Relaxed structures: AgInTe2

In AgInTe2, one In atom in 8 was replaced by P, Sc or Hf. All runs used one cell of 32 atoms, in which the atoms and the lattice relaxed.

P substituting for In in AgInTe2 (I-42d), 1 in 8, relaxed in r2SCAN:
{"group": "I-4", "cell": {"a": 9.219, "c": 25.523}, "sites": [["Ag", "4e", 0, 0, 0.2506], ["Ag", "4f", 0, 0.5, 0.002], ["Ag", "8g", 0.2472, 0.748, 0.874], ["In", "2a", 0, 0, 0], ["In", "2b", 0, 0, 0.5], ["In", "2c", 0, 0.5, 0.25], ["In", "8g", 0.2472, 0.7492, 0.6257], ["P", "2d", 0, 0.5, 0.75], ["Te", "8g", 0.0007, 0.2484, 0.1875], ["Te", "8g", 0.0008, 0.7469, 0.938], ["Te", "8g", 0.0021, 0.2544, 0.6899], ["Te", "8g", 0.0026, 0.7504, 0.4363]]}

P substituting for In in AgInTe2 (I-42d), 1 in 8, relaxed in PBEsol:
{"group": "I-4", "cell": {"a": 9.099, "c": 25.347}, "sites": [["Ag", "4e", 0, 0, 0.2502], ["Ag", "4f", 0, 0.5, 0.0024], ["Ag", "8g", 0.2465, 0.7476, 0.874], ["In", "2a", 0, 0, 0], ["In", "2b", 0, 0, 0.5], ["In", "2c", 0, 0.5, 0.25], ["In", "8g", 0.2466, 0.7492, 0.6258], ["P", "2d", 0, 0.5, 0.75], ["Te", "8g", 0.0033, 0.7437, 0.9381], ["Te", "8g", 0.0033, 0.2459, 0.1873], ["Te", "8g", 0.005, 0.2521, 0.6903], ["Te", "8g", 0.0055, 0.7482, 0.4361]]}

Sc substituting for In in AgInTe2 (I-42d), 1 in 8, relaxed in r2SCAN:
{"group": "I-4", "cell": {"a": 9.22, "c": 25.662}, "sites": [["Ag", "4e", 0, 0, 0.2504], ["Ag", "4f", 0, 0.5, 0.5011], ["Ag", "8g", 0.247, 0.249, 0.6256], ["In", "2a", 0, 0, 0], ["In", "2b", 0, 0, 0.5], ["In", "2c", 0, 0.5, 0.25], ["In", "8g", 0.2475, 0.7479, 0.1245], ["Sc", "2d", 0, 0.5, 0.75], ["Te", "8g", 0.0016, 0.7492, 0.937], ["Te", "8g", 0.003, 0.2484, 0.1876], ["Te", "8g", 0.0031, 0.7474, 0.438], ["Te", "8g", 0.0031, 0.7495, 0.6878]]}

Sc substituting for In in AgInTe2 (I-42d), 1 in 8, relaxed in PBEsol:
{"group": "I-4", "cell": {"a": 9.096, "c": 25.489}, "sites": [["Ag", "4e", 0, 0, 0.2504], ["Ag", "4f", 0, 0.5, 0.5009], ["Ag", "8g", 0.2464, 0.2494, 0.6258], ["In", "2a", 0, 0, 0], ["In", "2b", 0, 0, 0.5], ["In", "2c", 0, 0.5, 0.25], ["In", "8g", 0.2472, 0.7479, 0.1245], ["Sc", "2d", 0, 0.5, 0.75], ["Te", "8g", 0.0009, 0.7517, 0.688], ["Te", "8g", 0.0043, 0.7464, 0.937], ["Te", "8g", 0.0061, 0.2456, 0.1876], ["Te", "8g", 0.0061, 0.7448, 0.4379]]}

Hf substituting for In in AgInTe2 (I-42d), 1 in 8, spin-polarized, relaxed in r2SCAN:
{"group": "I-4", "cell": {"a": 9.212, "c": 25.783}, "sites": [["Ag", "4e", 0, 0, 0.2491], ["Ag", "4f", 0, 0.5, 0.5004], ["Ag", "8g", 0.2474, 0.7474, 0.8748], ["Hf", "2d", 0, 0.5, 0.75], ["In", "2a", 0, 0, 0], ["In", "2b", 0, 0, 0.5], ["In", "2c", 0, 0.5, 0.25], ["In", "8g", 0.2463, 0.2525, 0.3756], ["Te", "8g", 0.0001, 0.2514, 0.9375], ["Te", "8g", 0.0013, 0.7468, 0.6889], ["Te", "8g", 0.0039, 0.249, 0.1876], ["Te", "8g", 0.006, 0.7482, 0.4378]]}

Hf substituting for In in AgInTe2 (I-42d), 1 in 8, spin-polarized, relaxed in PBEsol:
{"group": "I-4", "cell": {"a": 9.094, "c": 25.607}, "sites": [["Ag", "4e", 0, 0, 0.2493], ["Ag", "4f", 0, 0.5, 0.0004], ["Ag", "8g", 0.2469, 0.7474, 0.8746], ["Hf", "2d", 0, 0.5, 0.75], ["In", "2a", 0, 0, 0], ["In", "2b", 0, 0, 0.5], ["In", "2c", 0, 0.5, 0.25], ["In", "8g", 0.247, 0.2528, 0.3757], ["Te", "8g", 0.0013, 0.2512, 0.6894], ["Te", "8g", 0.0032, 0.7451, 0.9377], ["Te", "8g", 0.0066, 0.2461, 0.1877], ["Te", "8g", 0.0092, 0.7461, 0.4375]]}
